Relaxed structures from a DFT study of Rh on Al's site in Al2O3 (R-3c)

They can include metastable forms and reference structures, such as a clean host or a free molecule. Learned potentials proposed many of the starting structures, and made any amorphous part.

A periodic cell (Al31O48Rh), relaxed in r2SCAN:
80
Lattice="-4.7595 -8.2436 0 -9.5189 0 0 -4.7595 -2.7479 -8.6638" pbc="T T T"
Al -14.276 -8.245 -8.429
Al -9.525 -8.224 -8.438
Al -11.876 -4.126 -8.437
Al -7.151 -4.14 -8.437
O -13.378 -9.612 -7.587
O -8.526 -9.512 -7.621
O -11.166 -8.36 -7.582
O -15.91 -8.338 -7.587
O -13.541 -6.783 -7.587
O -8.784 -6.749 -7.588
O -10.968 -5.506 -7.588
O -6.211 -5.493 -7.582
O -13.491 -4.346 -7.62
O -8.798 -4.234 -7.587
O -11.172 -2.635 -7.583
O -6.532 -2.631 -7.621
Al -11.893 -6.873 -6.744
Al -7.136 -6.866 -6.743
Al -9.521 -2.75 -6.742
Rh -4.754 -2.75 -6.674
Al -16.638 -9.598 -6.274
Al -11.924 -9.613 -6.274
Al -14.266 -5.524 -6.272
Al -9.517 -5.497 -6.265
O -14.999 -9.728 -5.416
O -12.631 -8.129 -5.416
O -7.867 -8.131 -5.416
O -15.199 -6.878 -5.415
O -10.439 -6.866 -5.416
O -12.621 -5.61 -5.414
O -7.87 -5.612 -5.417
O -10.242 -4.016 -5.417
O -8.06 -2.752 -5.415
O -10.308 -9.683 -5.346
O -5.498 -4.09 -5.346
O -12.745 -2.719 -5.346
Al -14.276 -8.245 -4.571
Al -9.507 -8.217 -4.56
Al -11.876 -4.145 -4.559
Al -7.167 -4.13 -4.558
Al -11.9 -6.877 -4.095
Al -7.131 -6.871 -4.096
Al -9.519 -2.743 -4.096
Al -4.756 -2.749 -4.051
O -6.214 -8.244 -3.251
O -8.786 -6.978 -3.254
O -11.165 -5.389 -3.255
O -8.601 -4.123 -3.254
O -8.789 -1.263 -3.251
O -10.977 -8.239 -3.242
O -13.547 -6.982 -3.249
O -6.412 -5.392 -3.242
O -3.83 -4.124 -3.242
O -11.16 -2.861 -3.242
O -6.41 -2.865 -3.242
O -4.029 -1.258 -3.243
Al -9.517 -5.497 -2.411
Al -4.754 -5.501 -2.409
Al -7.142 -1.376 -2.41
Al -2.375 -1.371 -2.409
Al -14.276 -8.246 -1.919
Al -9.521 -8.246 -1.926
Al -11.894 -4.12 -1.926
Al -7.135 -4.127 -1.927
O -12.625 -8.359 -1.081
O -7.876 -8.356 -1.103
O -10.244 -6.759 -1.092
O -5.485 -6.76 -1.082
O -12.813 -5.489 -1.102
O -8.061 -5.498 -1.091
O -10.244 -4.238 -1.092
O -5.486 -4.232 -1.087
O -7.861 -2.647 -1.103
O -3.109 -2.639 -1.088
O -10.44 -1.375 -1.081
O -5.678 -1.379 -1.088
Al -11.89 -6.862 -0.259
Al -7.147 -6.871 -0.258
Al -9.511 -2.759 -0.258
Al -4.756 -2.749 -0.24

A periodic cell (Al31O48Rh, charge +2, atomic moments summing to 1.9 μB), relaxed in r2SCAN:
80
Lattice="-4.7595 -8.2436 0 -9.5189 0 0 -4.7595 -2.7479 -8.6638" pbc="T T T"
Al -9.552 -8.199 -8.457
Al -7.163 -4.184 -8.46
Al -11.848 -4.115 -8.462
Al -14.271 -8.246 -8.434
O -13.344 -9.629 -7.59
O -8.599 -9.561 -7.598
O -15.925 -8.352 -7.591
O -11.174 -8.377 -7.571
O -13.542 -6.755 -7.592
O -8.794 -6.756 -7.59
O -10.976 -5.49 -7.59
O -6.195 -5.497 -7.579
O -13.52 -4.252 -7.591
O -8.787 -4.241 -7.59
O -6.427 -2.678 -7.613
O -11.176 -2.626 -7.577
Al -11.885 -6.858 -6.743
Al -7.153 -6.867 -6.746
Al -9.508 -2.768 -6.745
Rh -4.757 -2.743 -6.678
Al -16.568 -9.577 -6.264
Al -11.968 -9.563 -6.251
Al -14.276 -5.584 -6.254
Al -9.519 -5.496 -6.261
O -14.973 -9.731 -5.413
O -10.293 -9.716 -5.367
O -7.878 -8.153 -5.436
O -12.64 -8.107 -5.409
O -15.212 -6.895 -5.412
O -10.443 -6.866 -5.419
O -12.629 -5.593 -5.427
O -7.867 -5.617 -5.42
O -5.481 -4.065 -5.379
O -10.244 -4.007 -5.419
O -8.036 -2.75 -5.436
O -12.781 -2.708 -5.392
Al -9.5 -8.195 -4.552
Al -7.187 -4.133 -4.552
Al -14.276 -8.244 -4.55
Al -11.868 -4.16 -4.549
Al -11.9 -6.878 -4.086
Al -7.125 -6.868 -4.087
Al -9.524 -2.741 -4.087
Al -4.769 -2.75 -3.949
O -10.967 -8.25 -3.257
O -8.776 -6.982 -3.252
O -6.407 -5.377 -3.258
O -8.604 -4.116 -3.253
O -11.176 -2.863 -3.258
O -6.215 -8.247 -3.246
O -13.549 -6.982 -3.245
O -11.171 -5.394 -3.25
O -3.834 -4.132 -3.248
O -6.425 -2.861 -3.242
O -8.789 -1.262 -3.246
O -4.019 -1.258 -3.25
Al -9.515 -5.498 -2.421
Al -4.762 -5.508 -2.414
Al -7.147 -1.365 -2.414
Al -2.366 -1.374 -2.416
Al -14.276 -8.242 -1.919
Al -9.509 -8.242 -1.92
Al -11.898 -4.133 -1.921
Al -7.145 -4.116 -1.921
O -7.857 -8.364 -1.081
O -12.624 -8.345 -1.071
O -10.227 -6.761 -1.091
O -5.493 -6.762 -1.072
O -12.826 -5.503 -1.08
O -8.064 -5.484 -1.093
O -10.254 -4.251 -1.094
O -5.493 -4.229 -1.093
O -7.869 -2.628 -1.081
O -3.11 -2.648 -1.095
O -10.43 -1.383 -1.07
O -5.673 -1.373 -1.095
Al -11.86 -6.861 -0.282
Al -7.157 -6.848 -0.286
Al -9.525 -2.788 -0.287
Al -4.76 -2.749 -0.245

A periodic cell (Al31O48Rh, charge +4), relaxed in r2SCAN:
80
Lattice="-4.7595 -8.2436 0 -9.5189 0 0 -4.7595 -2.7479 -8.6638" pbc="T T T"
Al -9.564 -8.188 -8.467
Al -7.169 -4.207 -8.469
Al -11.827 -4.117 -8.467
Al -14.274 -8.245 -8.437
O -13.334 -9.633 -7.585
O -8.637 -9.599 -7.611
O -15.934 -8.358 -7.59
O -11.182 -8.381 -7.57
O -8.8 -6.762 -7.592
O -13.544 -6.745 -7.591
O -10.971 -5.486 -7.587
O -6.189 -5.503 -7.578
O -13.514 -4.201 -7.6
O -8.782 -4.247 -7.594
O -6.372 -2.709 -7.631
O -11.172 -2.62 -7.578
Al -7.165 -6.87 -6.744
Al -11.884 -6.846 -6.744
Al -9.495 -2.779 -6.747
Rh -4.76 -2.745 -6.65
Al -16.533 -9.572 -6.259
Al -9.521 -5.5 -6.257
Al -11.98 -9.527 -6.237
Al -14.292 -5.606 -6.246
O -7.89 -8.171 -5.456
O -8.008 -2.752 -5.467
O -14.949 -9.732 -5.403
O -10.297 -9.718 -5.372
O -12.646 -8.086 -5.401
O -15.226 -6.91 -5.406
O -10.449 -6.864 -5.417
O -12.64 -5.574 -5.445
O -7.87 -5.624 -5.417
O -5.486 -4.067 -5.393
O -10.234 -3.997 -5.415
O -12.76 -2.713 -5.425
Al -14.273 -8.238 -4.539
Al -9.502 -8.187 -4.549
Al -11.862 -4.164 -4.547
Al -7.194 -4.14 -4.547
Al -11.898 -6.881 -4.076
Al -7.124 -6.862 -4.07
Al -9.531 -2.742 -4.069
Al -4.781 -2.748 -3.919
O -8.775 -6.987 -3.251
O -11.175 -5.393 -3.252
O -6.407 -5.376 -3.252
O -8.601 -4.111 -3.255
O -3.837 -4.129 -3.263
O -4.017 -1.261 -3.262
O -6.218 -8.253 -3.238
O -10.97 -8.25 -3.247
O -13.552 -6.978 -3.24
O -11.176 -2.86 -3.249
O -6.43 -2.86 -3.246
O -8.785 -1.263 -3.243
Al -9.515 -5.495 -2.428
Al -4.76 -5.498 -2.423
Al -7.146 -1.372 -2.417
Al -2.377 -1.377 -2.423
Al -14.276 -8.241 -1.922
Al -9.51 -8.235 -1.915
Al -11.894 -4.136 -1.915
Al -7.151 -4.115 -1.915
O -7.854 -8.369 -1.074
O -12.63 -8.334 -1.06
O -10.225 -6.758 -1.09
O -5.506 -6.776 -1.057
O -12.835 -5.503 -1.081
O -8.071 -5.478 -1.093
O -10.256 -4.254 -1.091
O -5.495 -4.229 -1.101
O -3.111 -2.65 -1.102
O -7.866 -2.62 -1.072
O -10.414 -1.384 -1.056
O -5.669 -1.371 -1.099
Al -11.851 -6.848 -0.298
Al -7.176 -6.836 -0.297
Al -9.518 -2.804 -0.292
Al -4.761 -2.752 -0.25

A periodic cell (Al31O48Rh, charge +4, atomic moments summing to 3.7 μB), relaxed in r2SCAN:
80
Lattice="-4.7595 -8.2436 0 -9.5189 0 0 -4.7595 -2.7479 -8.6638" pbc="T T T"
Al -9.567 -8.189 -8.471
Al -7.153 -4.197 -8.466
Al -11.825 -4.113 -8.466
Al -14.272 -8.245 -8.428
O -13.337 -9.628 -7.592
O -8.635 -9.6 -7.591
O -15.939 -8.362 -7.595
O -11.177 -8.373 -7.571
O -8.795 -6.762 -7.589
O -13.546 -6.743 -7.595
O -10.968 -5.485 -7.591
O -6.189 -5.496 -7.573
O -13.509 -4.208 -7.586
O -8.778 -4.239 -7.601
O -6.397 -2.676 -7.597
O -11.177 -2.618 -7.57
Al -7.157 -6.869 -6.746
Al -11.888 -6.846 -6.749
Al -9.497 -2.769 -6.748
Rh -4.757 -2.748 -6.67
Al -9.522 -5.504 -6.259
Al -16.551 -9.577 -6.249
Al -11.982 -9.545 -6.243
Al -14.294 -5.611 -6.245
O -14.961 -9.736 -5.41
O -10.299 -9.725 -5.382
O -7.888 -8.164 -5.441
O -12.649 -8.095 -5.406
O -15.224 -6.91 -5.409
O -10.452 -6.869 -5.418
O -12.641 -5.58 -5.443
O -7.87 -5.617 -5.425
O -5.468 -4.061 -5.39
O -10.238 -4.008 -5.416
O -8.024 -2.754 -5.448
O -12.781 -2.708 -5.397
Al -9.503 -8.192 -4.554
Al -11.868 -4.16 -4.555
Al -7.189 -4.135 -4.55
Al -14.278 -8.242 -4.544
Al -11.898 -6.883 -4.085
Al -7.12 -6.868 -4.083
Al -9.517 -2.743 -4.082
Al -4.764 -2.748 -3.927
O -10.965 -8.25 -3.257
O -8.773 -6.981 -3.257
O -6.406 -5.375 -3.262
O -8.598 -4.11 -3.254
O -3.828 -4.133 -3.254
O -11.173 -2.858 -3.267
O -6.208 -8.245 -3.241
O -13.546 -6.981 -3.238
O -11.171 -5.394 -3.248
O -6.422 -2.859 -3.246
O -8.783 -1.259 -3.239
O -4.012 -1.256 -3.245
Al -9.512 -5.492 -2.425
Al -4.767 -5.503 -2.423
Al -7.142 -1.368 -2.417
Al -2.36 -1.372 -2.419
Al -14.275 -8.248 -1.912
Al -9.51 -8.245 -1.92
Al -11.905 -4.143 -1.92
Al -7.145 -4.112 -1.921
O -7.854 -8.366 -1.079
O -12.628 -8.34 -1.055
O -10.222 -6.762 -1.091
O -5.506 -6.773 -1.062
O -12.838 -5.512 -1.075
O -8.073 -5.476 -1.093
O -10.264 -4.256 -1.099
O -5.494 -4.23 -1.101
O -3.112 -2.653 -1.094
O -7.872 -2.62 -1.072
O -10.426 -1.387 -1.061
O -5.672 -1.372 -1.099
Al -11.849 -6.855 -0.296
Al -7.175 -6.833 -0.292
Al -9.53 -2.802 -0.292
Al -4.766 -2.748 -0.251

A periodic cell (Al31O48Rh, charge -2, atomic moments summing to 2 μB), relaxed in r2SCAN:
80
Lattice="-4.7595 -8.2436 0 -9.5189 0 0 -4.7595 -2.7479 -8.6638" pbc="T T T"
Al -14.275 -8.245 -8.423
Al -9.517 -8.225 -8.43
Al -11.878 -4.132 -8.431
Al -7.153 -4.133 -8.431
O -8.42 -9.368 -7.666
O -13.417 -4.511 -7.667
O -6.712 -2.611 -7.667
O -13.423 -9.588 -7.582
O -11.163 -8.353 -7.585
O -15.864 -8.311 -7.582
O -13.539 -6.834 -7.582
O -8.775 -6.728 -7.59
O -10.956 -5.523 -7.589
O -6.219 -5.495 -7.584
O -8.819 -4.238 -7.589
O -11.168 -2.641 -7.585
Rh -4.757 -2.749 -6.831
Al -11.912 -6.883 -6.742
Al -7.119 -6.88 -6.743
Al -9.518 -2.73 -6.743
Al -16.7 -9.636 -6.271
Al -11.859 -9.648 -6.271
Al -9.517 -5.496 -6.266
Al -14.269 -5.45 -6.271
O -15 -9.73 -5.411
O -12.63 -8.132 -5.411
O -7.869 -8.121 -5.407
O -15.198 -6.876 -5.412
O -10.438 -6.859 -5.411
O -12.612 -5.615 -5.407
O -7.876 -5.615 -5.411
O -10.236 -4.019 -5.411
O -8.07 -2.758 -5.406
O -10.371 -9.623 -5.235
O -5.517 -4.176 -5.235
O -12.661 -2.695 -5.235
Al -14.277 -8.245 -4.587
Al -9.518 -8.222 -4.551
Al -11.876 -4.134 -4.551
Al -7.156 -4.135 -4.552
Al -4.757 -2.75 -4.195
Al -11.904 -6.876 -4.098
Al -7.128 -6.876 -4.098
Al -9.516 -2.74 -4.098
O -8.793 -6.97 -3.264
O -11.154 -5.385 -3.263
O -8.602 -4.135 -3.263
O -10.999 -8.203 -3.191
O -6.212 -8.25 -3.249
O -13.552 -6.982 -3.25
O -6.433 -5.426 -3.191
O -3.821 -4.113 -3.236
O -11.118 -2.86 -3.191
O -6.406 -2.878 -3.237
O -8.786 -1.257 -3.25
O -4.045 -1.256 -3.236
Al -9.516 -5.498 -2.408
Al -4.743 -5.488 -2.416
Al -7.136 -1.393 -2.416
Al -2.393 -1.368 -2.416
Al -9.537 -8.251 -1.94
Al -14.276 -8.244 -1.9
Al -11.893 -4.102 -1.939
Al -7.121 -4.137 -1.939
O -12.624 -8.36 -1.072
O -7.899 -8.351 -1.149
O -10.245 -6.754 -1.096
O -5.486 -6.757 -1.072
O -12.797 -5.471 -1.149
O -8.065 -5.499 -1.096
O -10.241 -4.241 -1.096
O -5.479 -4.235 -1.08
O -7.855 -2.67 -1.149
O -3.111 -2.632 -1.08
O -10.441 -1.376 -1.073
O -5.681 -1.381 -1.081
Al -7.177 -6.883 -0.255
Al -11.887 -6.83 -0.254
Al -9.487 -2.779 -0.255
Al -4.758 -2.749 -0.237

A periodic cell (Al31O48Rh, charge -4), relaxed in r2SCAN:
80
Lattice="-4.7595 -8.2436 0 -9.5189 0 0 -4.7595 -2.7479 -8.6638" pbc="T T T"
Al -14.324 -8.292 -8.411
Al -9.569 -8.162 -8.406
Al -11.896 -4.086 -8.404
Al -7.139 -4.14 -8.387
O -13.395 -9.584 -7.575
O -15.94 -8.382 -7.578
O -11.235 -8.319 -7.603
O -13.581 -6.872 -7.581
O -8.782 -6.617 -7.612
O -10.984 -5.5 -7.584
O -6.248 -5.54 -7.563
O -13.492 -4.569 -7.629
O -8.79 -4.221 -7.573
O -10.949 -2.687 -7.644
Rh -13.743 -2.552 -7.607
O -6.632 -2.621 -7.62
O -8.753 -8.919 -7.11
Al -11.945 -6.879 -6.734
Al -7.164 -6.916 -6.708
Al -9.454 -2.719 -6.714
Al -11.79 -9.666 -6.26
Al -9.518 -5.481 -6.275
Al -16.743 -9.641 -6.246
Al -14.309 -5.454 -6.234
O -15.013 -9.74 -5.404
O -12.615 -8.145 -5.403
O -15.173 -6.874 -5.389
O -10.42 -6.861 -5.431
O -12.607 -5.616 -5.417
O -7.879 -5.604 -5.404
O -10.235 -4.034 -5.387
O -8.055 -2.78 -5.425
O -7.782 -8.072 -5.276
O -5.508 -4.113 -5.309
O -12.703 -2.734 -5.254
O -10.34 -9.695 -5.247
Al -9.494 -8.26 -4.605
Al -7.127 -4.14 -4.57
Al -11.886 -4.137 -4.545
Al -14.265 -8.265 -4.438
Al -4.75 -2.763 -4.27
Al -11.893 -6.897 -4.103
Al -9.518 -2.756 -4.1
Al -7.104 -6.888 -4.049
O -10.922 -8.222 -3.272
O -13.519 -6.938 -3.28
O -8.609 -4.146 -3.254
O -6.4 -2.905 -3.252
O -8.739 -1.338 -3.328
O -6.21 -8.252 -3.226
O -8.78 -6.963 -3.234
O -11.163 -5.401 -3.248
O -6.433 -5.395 -3.222
O -3.828 -4.14 -3.223
O -11.123 -2.89 -3.187
O -4.008 -1.273 -3.245
Al -7.125 -1.406 -2.502
Al -9.521 -5.512 -2.399
Al -4.758 -5.527 -2.433
Al -2.347 -1.359 -2.417
Al -9.522 -8.271 -1.963
Al -11.926 -4.128 -1.919
Al -7.129 -4.13 -1.938
O -12.421 -8.383 -1.335
Al -14.201 -8.181 -1.243
O -7.888 -8.36 -1.116
O -10.244 -6.766 -1.097
O -5.622 -6.645 -1.143
O -12.836 -5.513 -1.067
O -8.091 -5.49 -1.093
O -10.277 -4.273 -1.078
O -5.488 -4.204 -1.079
O -7.875 -2.676 -1.128
O -3.103 -2.638 -1.081
O -10.455 -1.441 -1.054
O -5.645 -1.417 -1.125
Al -11.909 -6.962 -0.218
Al -7.215 -6.874 -0.208
Al -9.499 -2.848 -0.228
Al -4.754 -2.715 -0.244

A periodic cell (Al31O48Rh, charge -3, atomic moments summing to 1 μB), relaxed in r2SCAN:
80
Lattice="-4.7595 -8.2436 0 -9.5189 0 0 -4.7595 -2.7479 -8.6638" pbc="T T T"
Al -9.499 -8.278 -8.428
Al -14.242 -8.222 -8.423
Al -7.179 -4.195 -8.436
Al -11.869 -4.128 -8.41
O -13.439 -9.567 -7.565
O -8.27 -9.332 -7.595
O -11.181 -8.37 -7.571
O -15.8 -8.281 -7.579
O -13.522 -6.803 -7.585
O -8.779 -6.76 -7.58
O -10.972 -5.543 -7.58
O -6.214 -5.514 -7.582
O -13.427 -4.453 -7.626
O -8.855 -4.285 -7.589
O -11.126 -2.653 -7.573
Rh -4.921 -2.533 -7.647
O -6.917 -2.73 -7.522
Al -11.921 -6.889 -6.721
Al -7.104 -6.9 -6.73
Al -9.49 -2.743 -6.731
Al -9.52 -5.511 -6.265
Al -14.272 -5.389 -6.257
Al -16.678 -9.675 -6.217
Al -11.855 -9.664 -6.212
O -15.006 -9.73 -5.377
O -12.628 -8.144 -5.387
O -7.845 -8.121 -5.389
O -15.18 -6.857 -5.39
O -10.435 -6.87 -5.406
O -12.61 -5.623 -5.399
O -7.878 -5.613 -5.418
O -10.239 -4.033 -5.406
O -8.102 -2.752 -5.356
O -10.325 -9.645 -5.285
O -5.525 -4.103 -5.3
O -12.71 -2.736 -5.298
Al -9.51 -8.244 -4.56
Al -11.889 -4.126 -4.565
Al -7.14 -4.13 -4.56
Al -14.276 -8.24 -4.498
Al -4.756 -2.752 -4.305
Al -11.903 -6.881 -4.082
Al -7.122 -6.874 -4.093
Al -9.516 -2.739 -4.073
O -8.783 -6.975 -3.257
O -11.153 -5.397 -3.252
O -3.826 -4.125 -3.256
O -4.029 -1.266 -3.252
O -10.972 -8.217 -3.208
O -6.222 -8.248 -3.239
O -13.536 -6.975 -3.237
O -6.446 -5.384 -3.244
O -8.609 -4.137 -3.245
O -11.143 -2.888 -3.219
O -6.408 -2.864 -3.247
O -8.787 -1.263 -3.219
Al -4.761 -5.48 -2.45
Al -9.509 -5.505 -2.401
Al -7.134 -1.386 -2.418
Al -2.38 -1.385 -2.438
Al -9.519 -8.272 -1.944
Al -11.901 -4.123 -1.942
Al -7.119 -4.13 -1.942
Al -14.293 -8.224 -1.646
O -5.597 -6.631 -1.221
O -12.519 -8.353 -1.098
O -7.881 -8.377 -1.131
O -10.213 -6.764 -1.101
O -12.803 -5.497 -1.131
O -8.061 -5.496 -1.085
O -10.239 -4.249 -1.096
O -5.482 -4.222 -1.085
O -7.852 -2.661 -1.125
O -3.133 -2.667 -1.08
O -10.483 -1.494 -1.136
O -5.661 -1.397 -1.081
Al -7.176 -6.908 -0.213
Al -11.816 -6.823 -0.227
Al -9.481 -2.783 -0.228
Al -4.774 -2.775 -0.233

A periodic cell (Al31O48Rh, charge -1, atomic moments summing to 1 μB), relaxed in r2SCAN:
80
Lattice="-4.7595 -8.2436 0 -9.5189 0 0 -4.7595 -2.7479 -8.6638" pbc="T T T"
Al -14.289 -8.236 -8.427
Al -9.527 -8.237 -8.437
Al -11.876 -4.131 -8.441
Al -7.165 -4.132 -8.437
O -13.467 -4.394 -7.65
O -6.687 -2.612 -7.663
O -13.428 -9.582 -7.584
O -8.494 -9.484 -7.645
O -11.171 -8.356 -7.592
O -15.907 -8.333 -7.587
O -13.543 -6.792 -7.587
O -8.786 -6.749 -7.591
O -10.971 -5.516 -7.593
O -6.22 -5.494 -7.589
O -8.822 -4.243 -7.592
O -11.175 -2.645 -7.579
Al -11.9 -6.882 -6.747
Al -7.132 -6.875 -6.747
Rh -4.748 -2.759 -6.734
Al -9.52 -2.739 -6.744
Al -16.669 -9.633 -6.253
Al -11.9 -9.635 -6.295
Al -14.264 -5.5 -6.28
Al -9.517 -5.497 -6.269
O -14.992 -9.73 -5.412
O -12.627 -8.134 -5.42
O -7.868 -8.125 -5.418
O -15.195 -6.879 -5.421
O -10.438 -6.863 -5.42
O -12.615 -5.61 -5.414
O -7.868 -5.612 -5.422
O -10.23 -4.022 -5.409
O -8.063 -2.754 -5.413
O -10.31 -9.665 -5.345
O -5.494 -4.113 -5.332
O -12.646 -2.687 -5.208
Al -14.273 -8.248 -4.582
Al -9.513 -8.225 -4.568
Al -7.149 -4.129 -4.567
Al -11.861 -4.143 -4.544
Al -11.902 -6.879 -4.103
Al -7.131 -6.875 -4.104
Al -4.724 -2.751 -4.122
Al -9.513 -2.744 -4.095
O -6.213 -8.249 -3.257
O -13.547 -6.985 -3.253
O -8.791 -6.972 -3.269
O -11.159 -5.394 -3.257
O -8.592 -4.131 -3.26
O -6.396 -2.87 -3.256
O -8.784 -1.261 -3.251
O -10.986 -8.233 -3.237
O -6.414 -5.404 -3.236
O -3.824 -4.129 -3.232
O -11.115 -2.871 -3.184
O -4.044 -1.253 -3.241
Al -9.514 -5.5 -2.412
Al -4.749 -5.499 -2.412
Al -7.136 -1.389 -2.419
Al -2.385 -1.372 -2.417
Al -14.278 -8.247 -1.915
Al -9.534 -8.25 -1.943
Al -11.893 -4.114 -1.925
Al -7.129 -4.133 -1.941
O -12.623 -8.361 -1.084
O -7.899 -8.356 -1.146
O -10.252 -6.761 -1.101
O -5.492 -6.761 -1.085
O -12.809 -5.485 -1.116
O -8.066 -5.499 -1.101
O -10.243 -4.244 -1.086
O -5.487 -4.237 -1.089
O -7.86 -2.659 -1.128
O -3.116 -2.638 -1.083
O -10.445 -1.368 -1.076
O -5.684 -1.382 -1.091
Al -11.892 -6.854 -0.251
Al -7.179 -6.886 -0.267
Al -9.507 -2.758 -0.261
Al -4.763 -2.754 -0.243

A periodic cell (Al31O48Rh, charge +1, atomic moments summing to 1 μB), relaxed in r2SCAN:
80
Lattice="-4.7595 -8.2436 0 -9.5189 0 0 -4.7595 -2.7479 -8.6638" pbc="T T T"
Al -7.156 -4.166 -8.453
Al -11.858 -4.123 -8.451
Al -14.277 -8.248 -8.435
Al -9.537 -8.214 -8.449
O -13.361 -9.622 -7.59
O -8.562 -9.544 -7.617
O -11.17 -8.37 -7.579
O -15.921 -8.348 -7.592
O -13.542 -6.771 -7.592
O -8.789 -6.753 -7.592
O -10.969 -5.502 -7.592
O -6.204 -5.497 -7.581
O -13.494 -4.304 -7.612
O -8.792 -4.239 -7.592
O -6.481 -2.658 -7.615
O -11.176 -2.629 -7.582
Al -11.888 -6.867 -6.747
Al -7.145 -6.868 -6.747
Al -9.517 -2.761 -6.748
Rh -4.761 -2.752 -6.696
Al -16.607 -9.585 -6.271
Al -11.95 -9.588 -6.263
Al -14.272 -5.556 -6.27
Al -9.517 -5.498 -6.266
O -14.99 -9.732 -5.418
O -10.296 -9.704 -5.368
O -12.637 -8.121 -5.416
O -7.871 -8.14 -5.425
O -15.205 -6.886 -5.417
O -10.441 -6.869 -5.421
O -12.627 -5.605 -5.425
O -7.868 -5.613 -5.421
O -5.484 -4.068 -5.37
O -10.244 -4.013 -5.422
O -8.051 -2.752 -5.429
O -12.777 -2.721 -5.378
Al -14.278 -8.245 -4.563
Al -9.503 -8.209 -4.56
Al -11.875 -4.156 -4.56
Al -7.178 -4.13 -4.559
Al -11.901 -6.88 -4.095
Al -7.129 -6.871 -4.095
Al -9.524 -2.745 -4.095
Al -4.763 -2.749 -3.992
O -10.972 -8.248 -3.256
O -6.214 -8.246 -3.251
O -13.548 -6.985 -3.25
O -8.781 -6.98 -3.256
O -11.17 -5.393 -3.256
O -6.41 -5.382 -3.256
O -8.603 -4.121 -3.256
O -11.173 -2.863 -3.258
O -8.791 -1.264 -3.253
O -3.834 -4.131 -3.249
O -6.418 -2.863 -3.245
O -4.023 -1.259 -3.247
Al -9.518 -5.499 -2.418
Al -4.759 -5.508 -2.414
Al -7.146 -1.371 -2.413
Al -2.369 -1.374 -2.414
Al -14.277 -8.246 -1.923
Al -9.515 -8.244 -1.927
Al -11.897 -4.128 -1.927
Al -7.141 -4.122 -1.926
O -12.624 -8.357 -1.083
O -7.866 -8.361 -1.092
O -10.239 -6.762 -1.094
O -5.493 -6.762 -1.081
O -12.821 -5.497 -1.095
O -8.064 -5.492 -1.095
O -10.249 -4.244 -1.095
O -5.49 -4.234 -1.092
O -7.865 -2.639 -1.093
O -3.11 -2.646 -1.094
O -10.437 -1.382 -1.083
O -5.674 -1.376 -1.093
Al -11.882 -6.865 -0.274
Al -7.154 -6.859 -0.273
Al -9.518 -2.771 -0.273
Al -4.759 -2.751 -0.247

A periodic cell (Al31O48Rh, charge +3, atomic moments summing to 2.8 μB), relaxed in r2SCAN:
80
Lattice="-4.7595 -8.2436 0 -9.5189 0 0 -4.7595 -2.7479 -8.6638" pbc="T T T"
Al -9.564 -8.186 -8.474
Al -7.163 -4.194 -8.473
Al -11.825 -4.112 -8.469
Al -14.275 -8.244 -8.436
O -13.342 -9.629 -7.591
O -8.634 -9.599 -7.591
O -15.938 -8.36 -7.593
O -11.176 -8.377 -7.575
O -8.798 -6.763 -7.592
O -13.545 -6.744 -7.593
O -10.971 -5.488 -7.592
O -6.192 -5.494 -7.575
O -13.511 -4.213 -7.584
O -8.78 -4.242 -7.592
O -6.4 -2.677 -7.596
O -11.181 -2.616 -7.575
Al -7.162 -6.87 -6.745
Al -11.883 -6.85 -6.744
Al -9.503 -2.773 -6.745
Rh -4.753 -2.747 -6.666
Al -9.517 -5.498 -6.259
Al -16.545 -9.574 -6.249
Al -11.988 -9.544 -6.245
Al -14.292 -5.61 -6.247
O -14.958 -9.734 -5.408
O -10.302 -9.724 -5.383
O -7.888 -8.165 -5.446
O -12.647 -8.093 -5.408
O -15.222 -6.908 -5.41
O -10.447 -6.868 -5.42
O -12.639 -5.578 -5.442
O -7.865 -5.621 -5.42
O -5.47 -4.062 -5.388
O -10.238 -4.005 -5.421
O -8.021 -2.753 -5.448
O -12.778 -2.708 -5.393
Al -14.276 -8.244 -4.542
Al -9.5 -8.19 -4.548
Al -11.858 -4.164 -4.546
Al -7.193 -4.138 -4.547
Al -11.899 -6.882 -4.081
Al -7.125 -6.868 -4.08
Al -9.525 -2.742 -4.08
Al -4.762 -2.749 -3.922
O -10.969 -8.253 -3.257
O -8.774 -6.984 -3.253
O -11.174 -5.397 -3.251
O -6.406 -5.376 -3.259
O -8.602 -4.112 -3.252
O -3.832 -4.136 -3.253
O -11.176 -2.864 -3.258
O -4.017 -1.255 -3.252
O -6.215 -8.249 -3.242
O -13.55 -6.981 -3.242
O -6.423 -2.861 -3.248
O -8.785 -1.261 -3.242
Al -9.516 -5.498 -2.426
Al -4.761 -5.506 -2.422
Al -7.144 -1.37 -2.419
Al -2.366 -1.376 -2.421
Al -14.277 -8.244 -1.921
Al -9.504 -8.24 -1.92
Al -11.899 -4.137 -1.92
Al -7.148 -4.111 -1.92
O -7.85 -8.365 -1.075
O -12.628 -8.338 -1.056
O -10.22 -6.761 -1.094
O -5.503 -6.77 -1.06
O -12.833 -5.508 -1.076
O -8.07 -5.474 -1.094
O -10.259 -4.257 -1.094
O -5.494 -4.227 -1.101
O -7.87 -2.618 -1.073
O -3.11 -2.65 -1.1
O -10.422 -1.383 -1.06
O -5.669 -1.371 -1.099
Al -11.844 -6.853 -0.3
Al -7.177 -6.834 -0.298
Al -9.53 -2.802 -0.297
Al -4.757 -2.749 -0.248
